Crystal record: Zr4CrS4 (I4/m)

Zr4CrS4 was derived from V5Te4 (I4/m) by replacing 20% of the V by Cr in an ordered pattern, then replacing Te by S, then replacing V by Zr.

How was it computed?
The geometry is from r2SCAN (VASP, 500 eV cutoff) under symmetry constraints. Values from PBEsol (VASP), the machine-learned potential MACE-MPA-0 and optPBE-vdW (VASP) follow a separate relaxation.

Computing times, on virtual CPUs of a shared Intel Xeon server
Method | k-points | One run
r2SCAN (VASP) | 10×10×10 | not given
r2SCAN (GPAW) | 10×10×10 | 13 min on 8 CPUs
PBEsol (VASP) | 10×10×10 | not given
optPBE-vdW (VASP) | 10×10×10 | not given
MACE-MPA-0 | n/a | under 1 s on 1 CPU
PBEsol+DMFT (w2dynamics) | 10×10×10 | not given
One run is the wall time to compute the 9-atom cell from scratch, at fixed geometry with those k-points, plus any analysis of its bands, orbitals and charges, which differs between methods. DMFT's k-points and times are for primitive cells, which can have fewer atoms, and one run covers its bands and all the iterations of its loop.

The properties listed below are for a state with no moment on Cr. The formation energy's elemental references include the S8 molecule. optPBE-vdW is a nonlocal van der Waals functional whose exchange was fitted to molecular dimers. The density of states is a broadened average over interpolated bands, and can be 20% or more from the value at the Fermi level itself.

Where are the atoms?
The crystal is tetragonal (I4/m). Its primitive cell in extended XYZ format, in Å:
9
Lattice="-4.898 4.898 1.7835 4.898 -4.898 1.7835 4.898 4.898 -1.7835" pbc="T T T"
Cr 0 0 0
Zr 3.724 2.986 0
Zr 1.174 1.912 1.783
Zr 2.986 6.072 0
Zr 1.912 -1.174 1.783
S 2.559 0.601 0
S 2.339 4.297 1.783
S 0.601 7.237 0
S 4.297 -2.339 1.783

What is known of its stability?
At 0 K, MACE-MPA-0 finds no imaginary vibration in a supercell of 72 atoms.

What does the calculation predict?
Property | Method and value
Formation energy (eV/atom) | r2SCAN gives −1.350, PBEsol gives −1.318, MACE-MPA-0 gives −1.193, optPBE-vdW gives −1.313
Volume per atom (Å³) | r2SCAN gives 19.02, PBEsol gives 18.46, MACE-MPA-0 gives 19.16, optPBE-vdW gives 19.23
Bulk modulus (GPa) | MACE-MPA-0 gives 99
Density of states at E_F (states/eV per atom) | r2SCAN gives 0.36, PBEsol gives 0.48, optPBE-vdW gives 0.44

It has no band gap in r2SCAN, and the states at the Fermi level are mainly Zr d. Dynamical mean-field theory (PBEsol+DMFT in w2dynamics; U = 4.5 eV and J = 0.7 eV on Cr d; a static U of 3 eV on S p) describes the paramagnet at 600 K. Such results depend on U and J, and some true Mott insulators stay metals. The paramagnet is a Fermi liquid. It has a mass enhancement of 1.1 and no large unscreened d moment.